Relaxed structures: HfZrCr4

In HfZrCr4, one Cr atom in 16 was replaced by V or Mo. All runs used one cell of 24 atoms, in which the atoms and the lattice relaxed.

HfZrCr4 (F-43m), relaxed in BEEF-vdW (VASP):
{"group": "F-43m", "cell": {"a": 7.114}, "sites": [["Cr", "16e", 0.125, 0.125, 0.625], ["Hf", "4a", 0, 0, 0], ["Zr", "4c", 0.25, 0.25, 0.25]]}

HfZrCr4 (F-43m), relaxed in LDA (VASP):
{"group": "F-43m", "cell": {"a": 6.956}, "sites": [["Cr", "16e", 0.125, 0.125, 0.625], ["Hf", "4a", 0, 0, 0], ["Zr", "4c", 0.25, 0.25, 0.25]]}

HfZrCr4 (F-43m), relaxed in HSE06 (our DFT code):
{"group": "F-43m", "cell": {"a": 7.046}, "sites": [["Cr", "16e", 0.125, 0.125, 0.625], ["Hf", "4a", 0, 0, 0], ["Zr", "4c", 0.25, 0.25, 0.25]]}

V substituting for Cr in HfZrCr4 (F-43m), 1 in 16, relaxed in r2SCAN (our DFT code):
{"group": "R3m", "cell": {"a": 10.022, "c": 12.326}, "sites": [["Cr", "9b", 0, 0.5, 0.375], ["Cr", "9b", 0.0839, 0.1678, 0.5433], ["Cr", "9b", 0.1676, 0.0838, 0.2067], ["Cr", "18c", 0.0835, 0.4168, 0.5417], ["Hf", "3a", 0, 0, 0.9993], ["Hf", "9b", 0.1672, 0.3345, 0.3333], ["V", "3a", 0, 0, 0.3749], ["Zr", "3a", 0, 0, 0.7507], ["Zr", "9b", 0.0009, 0.5005, 0.7501]]}

V substituting for Cr in HfZrCr4 (F-43m), 1 in 16, relaxed in PBEsol (our DFT code):
{"group": "R3m", "cell": {"a": 9.947, "c": 12.226}, "sites": [["Cr", "9b", 0, 0.5, 0.375], ["Cr", "9b", 0.0838, 0.1675, 0.5432], ["Cr", "9b", 0.1675, 0.0838, 0.2068], ["Cr", "18c", 0.0834, 0.4167, 0.5417], ["Hf", "3a", 0, 0, 0.9993], ["Hf", "9b", 0.1672, 0.3345, 0.3333], ["V", "3a", 0, 0, 0.3749], ["Zr", "3a", 0, 0, 0.7507], ["Zr", "9b", 0.001, 0.5005, 0.75]]}

V substituting for Cr in HfZrCr4 (F-43m), 1 in 16, relaxed in BEEF-vdW (VASP):
{"group": "R3m", "cell": {"a": 10.071, "c": 12.378}, "sites": [["Cr", "9b", 0, 0.5, 0.375], ["Cr", "9b", 0.0838, 0.1676, 0.5432], ["Cr", "9b", 0.1675, 0.0837, 0.2068], ["Cr", "18c", 0.0835, 0.4167, 0.5417], ["Hf", "3a", 0, 0, 0.9993], ["Hf", "9b", 0.1672, 0.3344, 0.3333], ["V", "3a", 0, 0, 0.3749], ["Zr", "3a", 0, 0, 0.7507], ["Zr", "9b", 0.0009, 0.5005, 0.75]]}

V substituting for Cr in HfZrCr4 (F-43m), 1 in 16, relaxed in LDA (VASP):
{"group": "R3m", "cell": {"a": 9.842, "c": 12.109}, "sites": [["Cr", "9b", 0, 0.5, 0.375], ["Cr", "9b", 0.0839, 0.1678, 0.5433], ["Cr", "9b", 0.1677, 0.0838, 0.2067], ["Cr", "18c", 0.0835, 0.4168, 0.5417], ["Hf", "3a", 0, 0, 0.9992], ["Hf", "9b", 0.1672, 0.3345, 0.3333], ["V", "3a", 0, 0, 0.3749], ["Zr", "3a", 0, 0, 0.7507], ["Zr", "9b", 0.001, 0.5005, 0.7501]]}

V substituting for Cr in HfZrCr4 (F-43m), 1 in 16, relaxed in HSE06 (our DFT code):
{"group": "R3m", "cell": {"a": 9.967, "c": 12.283}, "sites": [["Cr", "9b", 0.084, 0.168, 0.5435], ["Cr", "9b", 0.1667, 0.3334, 0.7083], ["Cr", "9b", 0.1679, 0.0839, 0.2065], ["Cr", "18c", 0.0835, 0.4168, 0.5417], ["Hf", "3a", 0, 0, 0.9992], ["Hf", "9b", 0.1672, 0.3344, 0.3333], ["V", "3a", 0, 0, 0.3748], ["Zr", "3a", 0, 0, 0.7508], ["Zr", "9b", 0.0007, 0.5004, 0.7501]]}

Mo substituting for Cr in HfZrCr4 (F-43m), 1 in 16, relaxed in r2SCAN (our DFT code):
{"group": "R3m", "cell": {"a": 10.058, "c": 12.329}, "sites": [["Cr", "9b", 0, 0.5, 0.3749], ["Cr", "9b", 0.0853, 0.1705, 0.5447], ["Cr", "9b", 0.1705, 0.0853, 0.2053], ["Cr", "18c", 0.0842, 0.4175, 0.5417], ["Hf", "3a", 0, 0, 0.9996], ["Hf", "9b", 0.1679, 0.3357, 0.3332], ["Mo", "3a", 0, 0, 0.3749], ["Zr", "3a", 0, 0, 0.7505], ["Zr", "9b", 0.0024, 0.5012, 0.7502]]}

Mo substituting for Cr in HfZrCr4 (F-43m), 1 in 16, relaxed in PBEsol (our DFT code):
{"group": "R3m", "cell": {"a": 9.981, "c": 12.235}, "sites": [["Cr", "9b", 0, 0.5, 0.375], ["Cr", "9b", 0.0851, 0.1701, 0.5448], ["Cr", "9b", 0.1702, 0.0851, 0.2052], ["Cr", "18c", 0.0842, 0.4175, 0.5417], ["Hf", "3a", 0, 0, 0.9995], ["Hf", "9b", 0.1678, 0.3357, 0.3332], ["Mo", "3a", 0, 0, 0.375], ["Zr", "3a", 0, 0, 0.7505], ["Zr", "9b", 0.0023, 0.5011, 0.7502]]}

Mo substituting for Cr in HfZrCr4 (F-43m), 1 in 16, relaxed in BEEF-vdW (VASP):
{"group": "R3m", "cell": {"a": 10.104, "c": 12.391}, "sites": [["Cr", "9b", 0, 0.5, 0.3749], ["Cr", "9b", 0.0851, 0.1702, 0.5448], ["Cr", "9b", 0.1701, 0.0851, 0.2052], ["Cr", "18c", 0.0842, 0.4175, 0.5417], ["Hf", "3a", 0, 0, 0.9995], ["Hf", "9b", 0.1678, 0.3356, 0.3332], ["Mo", "3a", 0, 0, 0.3749], ["Zr", "3a", 0, 0, 0.7505], ["Zr", "9b", 0.0023, 0.5011, 0.7502]]}

Mo substituting for Cr in HfZrCr4 (F-43m), 1 in 16, relaxed in LDA (VASP):
{"group": "R3m", "cell": {"a": 9.882, "c": 12.116}, "sites": [["Cr", "9b", 0, 0.5, 0.3749], ["Cr", "9b", 0.0853, 0.1707, 0.5453], ["Cr", "9b", 0.1707, 0.0854, 0.2047], ["Cr", "18c", 0.0845, 0.4177, 0.5417], ["Hf", "3a", 0, 0, 0.9995], ["Hf", "9b", 0.1678, 0.3357, 0.3332], ["Mo", "3a", 0, 0, 0.3749], ["Zr", "3a", 0, 0, 0.7505], ["Zr", "9b", 0.0023, 0.5011, 0.7502]]}

Mo substituting for Cr in HfZrCr4 (F-43m), 1 in 16, relaxed in HSE06 (our DFT code):
{"group": "R3m", "cell": {"a": 10.006, "c": 12.284}, "sites": [["Cr", "9b", 0, 0.5, 0.375], ["Cr", "9b", 0.0859, 0.1717, 0.545], ["Cr", "9b", 0.1718, 0.0859, 0.2049], ["Cr", "18c", 0.0843, 0.4176, 0.5417], ["Hf", "3a", 0, 0, 0.9995], ["Hf", "9b", 0.1678, 0.3356, 0.3332], ["Mo", "3a", 0, 0, 0.3749], ["Zr", "3a", 0, 0, 0.7505], ["Zr", "9b", 0.0022, 0.5011, 0.7502]]}
